Relaxed structures: Cu2SnS3

A uniaxial stress strained Cu2SnS3 along [100]. Positive strain is tensile. The atoms and the rest of the lattice relaxed, so that the only stress is the imposed one.

Cu2SnS3 (Cm), -2% uniaxial strain along [100], relaxed in r2SCAN (VASP):
{"group": "Cm", "cell": {"a": 6.53, "b": 11.679, "c": 6.627, "beta": 108.57}, "sites": [["Cu", "2a", 0.4363, 0.5, 0.5011], ["Cu", "2a", 0.4602, 0, 0.0369], ["Cu", "4b", 0.4528, 0.1606, 0.5027], ["S", "2a", 0.0736, 0.5, 0.3945], ["S", "2a", 0.0863, 0, 0.8741], ["S", "4b", 0.0635, 0.3427, 0.8759], ["S", "4b", 0.0841, 0.1669, 0.4302], ["Sn", "4b", 0.465, 0.3333, 0.0465]]}

Cu2SnS3 (Cm), -2% uniaxial strain along [100], relaxed in PBEsol (VASP):
{"group": "Cm", "cell": {"a": 6.476, "b": 11.595, "c": 6.579, "beta": 108.37}, "sites": [["Cu", "2a", 0.4375, 0.5, 0.5017], ["Cu", "2a", 0.4585, 0, 0.0361], ["Cu", "4b", 0.4531, 0.1613, 0.5023], ["S", "2a", 0.0743, 0.5, 0.3945], ["S", "2a", 0.0884, 0, 0.871], ["S", "4b", 0.0599, 0.3451, 0.8724], ["S", "4b", 0.0868, 0.1668, 0.4357], ["Sn", "4b", 0.4643, 0.3329, 0.0465]]}

Cu2SnS3 (Cm), -1% uniaxial strain along [100], relaxed in r2SCAN (VASP):
{"group": "Cm", "cell": {"a": 6.597, "b": 11.608, "c": 6.636, "beta": 109.02}, "sites": [["Cu", "2a", 0.4361, 0.5, 0.5012], ["Cu", "2a", 0.4589, 0, 0.0366], ["Cu", "4b", 0.4521, 0.1607, 0.5019], ["S", "2a", 0.0758, 0.5, 0.3951], ["S", "2a", 0.087, 0, 0.8756], ["S", "4b", 0.063, 0.3424, 0.8756], ["S", "4b", 0.0866, 0.1667, 0.4305], ["Sn", "4b", 0.4629, 0.3332, 0.0464]]}

Cu2SnS3 (Cm), -1% uniaxial strain along [100], relaxed in PBEsol (VASP):
{"group": "Cm", "cell": {"a": 6.543, "b": 11.526, "c": 6.587, "beta": 108.83}, "sites": [["Cu", "2a", 0.4374, 0.5, 0.5015], ["Cu", "2a", 0.4575, 0, 0.0361], ["Cu", "4b", 0.4526, 0.1614, 0.5016], ["S", "2a", 0.0766, 0.5, 0.3953], ["S", "2a", 0.0891, 0, 0.8722], ["S", "4b", 0.0593, 0.3449, 0.8722], ["S", "4b", 0.0893, 0.1667, 0.4359], ["Sn", "4b", 0.4621, 0.3329, 0.0463]]}

Cu2SnS3 (Cm), +1% uniaxial strain along [100], relaxed in r2SCAN (VASP):
{"group": "Cm", "cell": {"a": 6.73, "b": 11.478, "c": 6.644, "beta": 109.76}, "sites": [["Cu", "2a", 0.4359, 0.5, 0.5006], ["Cu", "2a", 0.4559, 0, 0.037], ["Cu", "4b", 0.4509, 0.1608, 0.5008], ["S", "2a", 0.0808, 0.5, 0.3972], ["S", "2a", 0.0887, 0, 0.8782], ["S", "4b", 0.0619, 0.342, 0.8756], ["S", "4b", 0.0915, 0.1666, 0.4304], ["Sn", "4b", 0.4585, 0.3331, 0.0453]]}

Cu2SnS3 (Cm), +1% uniaxial strain along [100], relaxed in PBEsol (VASP):
{"group": "Cm", "cell": {"a": 6.675, "b": 11.393, "c": 6.601, "beta": 109.73}, "sites": [["Cu", "2a", 0.437, 0.5, 0.5006], ["Cu", "2a", 0.455, 0, 0.0364], ["Cu", "4b", 0.4511, 0.1615, 0.5003], ["S", "2a", 0.0811, 0.5, 0.3972], ["S", "2a", 0.0908, 0, 0.8747], ["S", "4b", 0.0584, 0.3445, 0.8722], ["S", "4b", 0.0938, 0.1666, 0.4362], ["Sn", "4b", 0.4583, 0.3329, 0.0455]]}

Cu2SnS3 (Cm), +2% uniaxial strain along [100], relaxed in r2SCAN (VASP):
{"group": "Cm", "cell": {"a": 6.797, "b": 11.419, "c": 6.652, "beta": 110.23}, "sites": [["Cu", "2a", 0.4356, 0.5, 0.5002], ["Cu", "2a", 0.4551, 0, 0.0374], ["Cu", "4b", 0.4499, 0.1607, 0.5002], ["S", "2a", 0.0827, 0.5, 0.3984], ["S", "2a", 0.0899, 0, 0.8795], ["S", "4b", 0.0617, 0.342, 0.8758], ["S", "4b", 0.0931, 0.1666, 0.4303], ["Sn", "4b", 0.4573, 0.333, 0.0445]]}

Cu2SnS3 (Cm), +2% uniaxial strain along [100], relaxed in PBEsol (VASP):
{"group": "Cm", "cell": {"a": 6.741, "b": 11.329, "c": 6.604, "beta": 110.14}, "sites": [["Cu", "2a", 0.4368, 0.5, 0.5001], ["Cu", "2a", 0.4536, 0, 0.0367], ["Cu", "4b", 0.4504, 0.1615, 0.4997], ["S", "2a", 0.0833, 0.5, 0.3984], ["S", "2a", 0.0919, 0, 0.8758], ["S", "4b", 0.0579, 0.3444, 0.8724], ["S", "4b", 0.0959, 0.1666, 0.4362], ["Sn", "4b", 0.4565, 0.3329, 0.0448]]}

Cu2SnS3 (Cm), +2% uniaxial strain along [100], other dimensions held, relaxed in r2SCAN (VASP):
{"group": "Cm", "cell": {"a": 6.797, "b": 11.543, "c": 6.656, "beta": 109.76}, "sites": [["Cu", "2a", 0.4358, 0.5, 0.5004], ["Cu", "2a", 0.4563, 0, 0.0381], ["Cu", "4b", 0.4504, 0.1606, 0.4999], ["S", "2a", 0.0822, 0.5, 0.3988], ["S", "2a", 0.0902, 0, 0.8801], ["S", "4b", 0.0619, 0.3418, 0.8765], ["S", "4b", 0.0917, 0.1666, 0.4294], ["Sn", "4b", 0.4572, 0.3332, 0.0441]]}

Cu2SnS3 (Cm), +2% uniaxial strain along [100], other dimensions held, relaxed in PBEsol (VASP):
{"group": "Cm", "cell": {"a": 6.741, "b": 11.459, "c": 6.609, "beta": 109.65}, "sites": [["Cu", "2a", 0.437, 0.5, 0.5006], ["Cu", "2a", 0.4548, 0, 0.0369], ["Cu", "4b", 0.4506, 0.1613, 0.4999], ["S", "2a", 0.0825, 0.5, 0.3986], ["S", "2a", 0.0922, 0, 0.8762], ["S", "4b", 0.0585, 0.3445, 0.8731], ["S", "4b", 0.0942, 0.1666, 0.4353], ["Sn", "4b", 0.457, 0.333, 0.0442]]}
